Relaxed structures: Mg2Pt3Ga2

One point defect at a time was put into Mg2Pt3Ga2: Pt-on-Mg antisite; Ga interstitial; C interstitial. The perfect cell has 28 atoms. Its lattice was held, and the atoms relaxed.

Mg2Pt3Ga2 (R-3m), relaxed in r2SCAN:
{"group": "R-3m", "cell": {"a": 4.322, "c": 21.296}, "sites": [["Ga", "6c", 0, 0, 0.3869], ["Mg", "6c", 0, 0, 0.1301], ["Pt", "3a", 0, 0, 0], ["Pt", "6c", 0, 0, 0.2596]]}

Mg2Pt3Ga2 (R-3m), relaxed in PBEsol:
{"group": "R-3m", "cell": {"a": 4.312, "c": 21.213}, "sites": [["Ga", "6c", 0, 0, 0.3872], ["Mg", "6c", 0, 0, 0.1304], ["Pt", "3a", 0, 0, 0], ["Pt", "6c", 0, 0, 0.2605]]}

A neutral Pt-on-Mg antisite in Mg2Pt3Ga2 (R-3m), 28-atom cell, relaxed in r2SCAN:
{"group": "R3m", "cell": {"a": 8.644, "c": 21.296}, "sites": [["Ga", "3a", 0, 0, 0.3912], ["Ga", "3a", 0, 0, 0.6126], ["Ga", "9b", 0.0026, 0.5013, 0.6103], ["Ga", "9b", 0.1688, 0.3377, 0.7188], ["Mg", "3a", 0, 0, 0.1305], ["Mg", "9b", 0.1684, 0.3367, 0.2029], ["Mg", "9b", 0.1781, 0.3562, 0.4661], ["Pt", "3a", 0, 0, 0.2599], ["Pt", "3a", 0, 0, 0.7344], ["Pt", "3a", 0, 0, 0.868], ["Pt", "3a", 0, 0, 0.9999], ["Pt", "9b", 0.0035, 0.5018, 0.2609], ["Pt", "9b", 0.0046, 0.5023, 0.0007], ["Pt", "9b", 0.1676, 0.3352, 0.0749]]}

A neutral Pt-on-Mg antisite in Mg2Pt3Ga2 (R-3m), 28-atom cell, relaxed in PBEsol:
{"group": "R3m", "cell": {"a": 8.624, "c": 21.213}, "sites": [["Ga", "3a", 0, 0, 0.3873], ["Ga", "3a", 0, 0, 0.6091], ["Ga", "9b", 0.0037, 0.5019, 0.614], ["Ga", "9b", 0.168, 0.3361, 0.7236], ["Mg", "3a", 0, 0, 0.8691], ["Mg", "9b", 0.0036, 0.5018, 0.1309], ["Mg", "9b", 0.0224, 0.5112, 0.8669], ["Pt", "3a", 0, 0, 0.0001], ["Pt", "3a", 0, 0, 0.1316], ["Pt", "3a", 0, 0, 0.2654], ["Pt", "3a", 0, 0, 0.7391], ["Pt", "9b", 0.0018, 0.5009, 0.2596], ["Pt", "9b", 0.1682, 0.3364, 0.0716], ["Pt", "9b", 0.1685, 0.337, 0.3327]]}

A neutral Ga interstitial in Mg2Pt3Ga2 (R-3m), 28-atom cell, relaxed in r2SCAN:
{"group": "R-3m", "cell": {"a": 8.644, "c": 21.296}, "sites": [["Ga", "3a", 0, 0, 0], ["Ga", "6c", 0, 0, 0.1231], ["Ga", "18h", 0.0028, 0.5014, 0.1133], ["Mg", "6c", 0, 0, 0.3727], ["Mg", "18h", 0.0139, 0.507, 0.3706], ["Pt", "3b", 0, 0, 0.5], ["Pt", "6c", 0, 0, 0.2433], ["Pt", "9d", 0, 0.5, 0.5], ["Pt", "18h", 0.0031, 0.5015, 0.7585]]}

A neutral Ga interstitial in Mg2Pt3Ga2 (R-3m), 28-atom cell, relaxed in PBEsol:
{"group": "R-3m", "cell": {"a": 8.624, "c": 21.213}, "sites": [["Ga", "3b", 0, 0, 0.5], ["Ga", "6c", 0, 0, 0.3773], ["Ga", "18h", 0.0028, 0.5014, 0.6131], ["Mg", "6c", 0, 0, 0.1276], ["Mg", "18h", 0.0144, 0.5072, 0.8702], ["Pt", "3a", 0, 0, 0], ["Pt", "6c", 0, 0, 0.2574], ["Pt", "9e", 0, 0.5, 0], ["Pt", "18h", 0.0033, 0.5017, 0.2594]]}

A neutral C interstitial in Mg2Pt3Ga2 (R-3m), 28-atom cell, relaxed in r2SCAN:
29
Lattice="8.6437 0 0 -4.3219 -7.4857 0 -4.3219 2.4952 -7.0986" pbc="T T T"
Ga 0.017 -2.576 -6.016
Ga -4.292 -2.513 -6.029
Ga -2.183 1.26 -5.954
Ga 2.239 1.274 -6.016
Pt 0.228 -0.132 -5.686
Pt -6.461 -3.723 -5.574
Pt -4.328 -0.029 -5.574
Pt -2.157 -3.745 -5.542
Mg 0.027 -5.006 -4.365
Mg 2.252 -1.3 -4.365
C -1.087 0.627 -4.401
Mg -4.317 -4.948 -4.338
Mg -2.195 -1.273 -4.338
Mg -2.116 -3.769 -2.811
Mg 2.178 -3.769 -2.8
Mg 4.353 -0.002 -2.8
Mg 0.038 -0.022 -2.723
Pt 0.063 -5.027 -1.647
Pt 4.365 -4.993 -1.579
Pt 2.19 -1.264 -1.606
Pt 6.507 -1.283 -1.579
Ga -2.11 -6.258 -1.186
Ga 2.204 -6.263 -1.179
Ga 0.042 -2.529 -1.186
Ga 4.349 -2.511 -1.236
Pt -2.056 -3.803 -0.114
Pt 2.194 -3.748 -0.029
Pt 0.036 -0.021 -0.028
Pt 4.343 -0.026 -0.029

A neutral C interstitial in Mg2Pt3Ga2 (R-3m), 28-atom cell, relaxed in PBEsol:
29
Lattice="8.6243 0 0 -4.3121 -7.4688 0 -4.3121 2.4896 -7.0709" pbc="T T T"
Ga 0.02 -2.56 -5.982
Ga -4.28 -2.508 -6.002
Ga -2.178 1.257 -5.956
Ga 2.227 1.262 -5.982
Pt 0.191 -0.11 -5.655
Pt -6.442 -3.715 -5.574
Pt -4.316 -0.032 -5.574
Pt -2.146 -3.74 -5.544
C -1.13 0.653 -4.356
Mg 0.035 -4.999 -4.343
Mg -4.295 -4.933 -4.316
Mg -2.188 -1.282 -4.316
Mg 2.242 -1.295 -4.343
Mg -2.103 -3.765 -2.804
Mg 2.178 -3.766 -2.801
Mg 4.351 -0.003 -2.801
Mg 0.051 -0.029 -2.725
Pt 0.062 -5.015 -1.614
Pt 4.358 -4.987 -1.557
Pt 2.189 -1.264 -1.584
Pt 6.498 -1.281 -1.557
Ga 2.204 -6.252 -1.186
Ga -2.103 -6.243 -1.188
Ga 0.043 -2.526 -1.188
Ga 4.344 -2.508 -1.236
Pt -2.072 -3.783 -0.098
Pt 2.196 -3.743 -0.031
Pt 0.037 -0.021 -0.029
Pt 4.339 -0.03 -0.031
